Relaxed structures: EuZnGe

In EuZnGe, every Ge atom was replaced by Si or Sn. Each began in the structure of EuZnGe, and the atoms and the lattice relaxed within its symmetry.

EuZnGe (Immm), spin-polarized, relaxed in PBEsol (VASP):
{"group": "Immm", "cell": {"a": 4.254, "b": 7.436, "c": 8.1}, "sites": [["Eu", "4i", 0, 0, 0.25], ["Ge", "4h", 0, 0.331, 0.5], ["Zn", "4g", 0, 0.3337, 0]]}

EuZnSn (Immm), held on the lattice of EuZnGe, spin-polarized, relaxed in PBEsol (VASP):
{"group": "Immm", "cell": {"a": 4.254, "b": 7.436, "c": 8.1}, "sites": [["Eu", "4i", 0, 0, 0.2498], ["Sn", "4h", 0, 0.3215, 0.5], ["Zn", "4g", 0, 0.3447, 0]]}
